Crystal record: Ba5EuGe6Si2 (Cmmm)

The starting structure is that of Ba3Ge4 (Cmmm), with the Ba on one of its sites replaced by Eu, and the Ge on one of its sites replaced by Si.

VASP relaxed the atoms and the lattice in PBE+U, with PBE PAW potentials (Si, Ge_d, Ba_sv_GW, Eu), a 520 eV cutoff, Gaussian smearing of 0.1 eV, U = 6 eV on Eu f and 3×3×2 k-points along the computed cell's own vectors. The spins are collinear and spin–orbit coupling is left out, so no moment has an orbital part. An atom's moment is the part within a sphere round it, so the atoms' moments needn't add up to the cell's. In a test, a search of spin orders like the one below ended with antiparallel spins for three in four known antiferromagnets, and with parallel ones for seven in eight ferromagnets.

Computing times, on virtual CPUs of a shared Intel Xeon server
Method | k-points | Work | Runs | Total CPU time
PBE+U (VASP) | 3×3×2 | 1 cell of 28 atoms, relaxed | 19 | 51 h
A total includes any relaxation, mostly from another method's geometry, and further runs for band edges, spin states, other properties or references, whose cells and meshes can differ.

The PBE+U formation energy is against the pure elements, each relaxed by the same method, and has no fitted corrections. In a test on known compounds, such values lay typically 0.05 eV per atom from measured enthalpies, and over 0.18 in one case of ten. It doesn't show whether the crystal is stable against other compounds.

The crystal is orthorhombic (Cmmm). Its 28-atom cell in POSCAR format:
Ba5EuGe6Si2
1.0
6.0278 -5.8209 0
6.0278 5.8209 0
0 0 12.2217
Si Ge Ba Eu
4 12 10 2
Direct
0.2978 0.7022 0.1448
0.7022 0.2978 0.1448
0.7022 0.2978 0.8552
0.2978 0.7022 0.8552
0.802 0.802 0.3732
0.198 0.198 0.3732
0.802 0.802 0.6268
0.198 0.198 0.6268
0.0841 0.6908 0
0.9159 0.3092 0
0.6908 0.0841 0
0.3092 0.9159 0
0.5501 0.8451 0.5
0.4499 0.1549 0.5
0.8451 0.5501 0.5
0.1549 0.4499 0.5
0 0.5 0.757
0.5 0 0.243
0 0.5 0.243
0.5 0 0.757
0.5 0.5 0.3377
0.5 0.5 0.6623
0 0 0.176
0 0 0.824
0.3408 0.3408 0
0.6592 0.6592 0
0.8403 0.1597 0.5
0.1597 0.8403 0.5

Spin moments in μB, in the same order of atoms:
PBE+U: −0.01 −0.01 −0.01 −0.01 −0.01 −0.01 −0.01 −0.01 0.00 0.00 0.00 0.00 −0.01 −0.01 −0.01 −0.01 0.00 0.00 0.00 0.00 0.00 0.00 0.00 0.00 0.00 0.00 6.75 6.75

Property | Method and value
Net spin moment of the 28-atom cell | PBE+U gives 14.09 μB
Formation energy | PBE+U gives −0.529 eV/atom
Volume | PBE+U gives 30.63 Å³ per atom

In PBE+U the state given has parallel spins, and no gap or one of under 0.1 eV. Its spins started with sizes of 7 μB on Eu. The crystal was first relaxed from a start with parallel spins, and one other pattern of signs was then tried at that geometry. The first state is the one given. The other had antiparallel spins that cancel, and lay within 1 meV per atom of Eu of it, above or below. So small a difference leaves the true order open. The relaxation kept the symmetry of the atoms and their starting spins. Any distortions of under 0.02 Å were then averaged out.